Relaxed structures: TaNi3Al2

Superlattices of TaNi3Al2 and TaNi3Ga2 were built with (100) interfaces. Each has n planes of Al and then n of Ga, and n was varied. Each stands free: its atoms and lattice relaxed, so the two kinds of layer share one in-plane lattice. The two pure crystals are given unstrained, in the same structure.

TaNi3Al2 (P4/mmm), relaxed in PBEsol (VASP):
{"group": "P4/mmm", "cell": {"a": 2.829, "c": 9.301}, "sites": [["Al", "2g", 0, 0, 0.3438], ["Ni", "1d", 0.5, 0.5, 0.5], ["Ni", "2h", 0.5, 0.5, 0.1932], ["Ta", "1a", 0, 0, 0]]}

TaNi3AlGa (Pmmm), 1 + 1 superlattice, relaxed in PBEsol (VASP):
{"group": "Pmmm", "cell": {"a": 2.892, "b": 5.577, "c": 9.266}, "sites": [["Al", "2r", 0, 0.5, 0.3444], ["Ga", "2q", 0, 0, 0.3408], ["Ni", "2p", 0.5, 0.2488, 0.5], ["Ni", "4v", 0.5, 0.2514, 0.1921], ["Ta", "1a", 0, 0, 0], ["Ta", "1e", 0, 0.5, 0]]}

TaNi3AlGa (Pmmm), 2 + 2 superlattice, relaxed in r2SCAN (VASP):
{"group": "Pmmm", "cell": {"a": 2.904, "b": 9.264, "c": 11.196}, "sites": [["Al", "4u", 0, 0.3445, 0.3758], ["Ga", "4u", 0, 0.3417, 0.1263], ["Ni", "1f", 0.5, 0.5, 0], ["Ni", "1h", 0.5, 0.5, 0.5], ["Ni", "2o", 0.5, 0.194, 0], ["Ni", "2p", 0.5, 0.1946, 0.5], ["Ni", "2t", 0.5, 0.5, 0.2498], ["Ni", "4v", 0.5, 0.1937, 0.2515], ["Ta", "2q", 0, 0, 0.1246], ["Ta", "2q", 0, 0, 0.3748]]}

TaNi3AlGa (Pmmm), 2 + 2 superlattice, relaxed in PBEsol (VASP):
{"group": "Pmmm", "cell": {"a": 2.881, "b": 9.277, "c": 11.189}, "sites": [["Al", "4u", 0, 0.344, 0.3755], ["Ga", "4u", 0, 0.3411, 0.126], ["Ni", "1f", 0.5, 0.5, 0], ["Ni", "1h", 0.5, 0.5, 0.5], ["Ni", "2o", 0.5, 0.1919, 0], ["Ni", "2p", 0.5, 0.1926, 0.5], ["Ni", "2t", 0.5, 0.5, 0.249], ["Ni", "4v", 0.5, 0.1917, 0.2511], ["Ta", "2q", 0, 0, 0.1245], ["Ta", "2q", 0, 0, 0.3747]]}

TaNi3Ga2 (P4/mmm), relaxed in PBEsol (VASP):
{"group": "P4/mmm", "cell": {"a": 2.843, "c": 9.275}, "sites": [["Ga", "2g", 0, 0, 0.342], ["Ni", "1d", 0.5, 0.5, 0.5], ["Ni", "2h", 0.5, 0.5, 0.1923], ["Ta", "1a", 0, 0, 0]]}
